Relaxed structures: SrPdZnGa2

Films of SrPdZnGa2 with (100) faces were cut to different thicknesses. Each has the bulk's composition, and bare surfaces. The in-plane lattice was held at the bulk's, and all atoms relaxed.

The (100) surface of SrPdZnGa2 (I-4m2), 4.4 Å film, relaxed in r2SCAN:
10
Lattice="4.4276 0 0 0 10.297 0 0 0 15.1836" pbc="T T F"
Ga 2.214 1.073 6.097
Zn 0 2.388 6.359
Sr 2.214 5.449 6.527
Ga 2.214 8.906 6.611
Pd 0 7.926 7.306
Pd 2.214 2.778 7.877
Ga 0 3.758 8.573
Sr 0 0.3 8.656
Zn 2.214 7.537 8.824
Ga 0 6.222 9.087

The (100) surface of SrPdZnGa2 (I-4m2), 4.4 Å film, relaxed in PBEsol:
10
Lattice="4.3677 0 0 0 10.3186 0 0 0 15.1836" pbc="T T F"
Ga 2.184 1.07 6.062
Zn 0 2.411 6.354
Sr 2.184 5.467 6.596
Ga 2.184 8.912 6.574
Pd 0 7.937 7.324
Pd 2.184 2.778 7.86
Sr 0 0.308 8.588
Ga 0 3.753 8.609
Zn 2.184 7.57 8.829
Ga 0 6.229 9.122

The (100) surface of SrPdZnGa2 (I-4m2), 6.6 Å film, relaxed in r2SCAN:
15
Lattice="4.4276 0 0 0 10.297 0 0 0 17.3673" pbc="T T F"
Ga 2.214 1.412 6.381
Zn 0 2.576 6.442
Sr 2.214 5.19 6.422
Ga 2.214 8.942 6.433
Pd 0 7.895 6.922
Sr 0 0.073 8.684
Pd 2.214 2.49 8.684
Ga 0 3.727 8.684
Ga 0 6.192 8.684
Zn 2.214 7.566 8.684
Pd 0 7.895 10.446
Zn 0 2.576 10.926
Sr 2.214 5.19 10.945
Ga 2.214 8.942 10.934
Ga 2.214 1.412 10.986

The (100) surface of SrPdZnGa2 (I-4m2), 6.6 Å film, relaxed in PBEsol:
15
Lattice="4.3677 0 0 0 10.3186 0 0 0 17.3673" pbc="T T F"
Ga 2.184 1.408 6.383
Zn 0 2.592 6.434
Sr 2.184 5.191 6.453
Ga 2.184 8.987 6.456
Pd 0 7.921 7.007
Sr 0 0.115 8.684
Pd 2.184 2.486 8.684
Ga 0 3.707 8.684
Ga 0 6.145 8.684
Zn 2.184 7.578 8.684
Pd 0 7.921 10.36
Zn 0 2.592 10.933
Sr 2.184 5.191 10.914
Ga 2.184 8.987 10.911
Ga 2.184 1.408 10.985

The (100) surface of SrPdZnGa2 (I-4m2), 8.7 Å film, relaxed in r2SCAN:
20
Lattice="4.4276 0 0 0 10.297 0 0 0 19.5509" pbc="T T F"
Ga 2.214 8.831 6.218
Ga 2.214 1.152 6.305
Sr 2.214 5.358 6.552
Zn 0 2.442 6.682
Pd 0 7.792 6.815
Pd 2.214 2.621 8.33
Zn 2.214 7.751 8.649
Sr 0 10.228 8.629
Ga 0 3.916 8.725
Ga 0 6.542 8.983
Ga 2.214 1.394 10.568
Ga 2.214 9.064 10.826
Zn 0 2.602 10.902
Sr 2.214 5.08 10.922
Pd 0 7.769 11.221
Pd 2.214 2.644 12.736
Zn 2.214 7.591 12.869
Sr 0 0.209 12.999
Ga 0 6.301 13.246
Ga 0 3.682 13.333

The (100) surface of SrPdZnGa2 (I-4m2), 8.7 Å film, relaxed in PBEsol:
20
Lattice="4.3677 0 0 0 10.3186 0 0 0 19.5509" pbc="T T F"
Ga 2.184 8.83 6.225
Ga 2.184 1.103 6.325
Sr 2.184 5.397 6.62
Zn 0 2.435 6.737
Pd 0 7.783 6.865
Pd 2.184 2.653 8.284
Zn 2.184 7.786 8.648
Sr 0 10.242 8.635
Ga 0 3.954 8.754
Ga 0 6.569 9.056
Ga 2.184 1.409 10.495
Ga 2.184 9.113 10.797
Zn 0 2.626 10.903
Sr 2.184 5.083 10.916
Pd 0 7.812 11.267
Pd 2.184 2.624 12.686
Zn 2.184 7.594 12.814
Sr 0 0.238 12.931
Ga 0 6.262 13.226
Ga 0 3.671 13.326

The (100) surface of SrPdZnGa2 (I-4m2), 8.7 Å film, relaxed in r2SCAN+D3(BJ):
20
Lattice="4.3962 0 0 0 10.2323 0 0 0 19.5509" pbc="T T F"
Ga 2.198 8.807 6.22
Ga 2.198 1.233 6.316
Sr 2.198 5.275 6.502
Zn 0 2.496 6.634
Pd 0 7.747 6.793
Pd 2.198 2.567 8.445
Sr 0 10.175 8.603
Ga 0 3.866 8.732
Zn 2.198 7.672 8.658
Ga 0 6.439 8.909
Ga 2.198 1.323 10.642
Ga 2.198 8.982 10.819
Zn 0 2.556 10.893
Sr 2.198 5.058 10.948
Pd 0 7.683 11.106
Pd 2.198 2.631 12.758
Zn 2.198 7.613 12.917
Sr 0 0.159 13.049
Ga 0 6.349 13.235
Ga 0 3.691 13.331
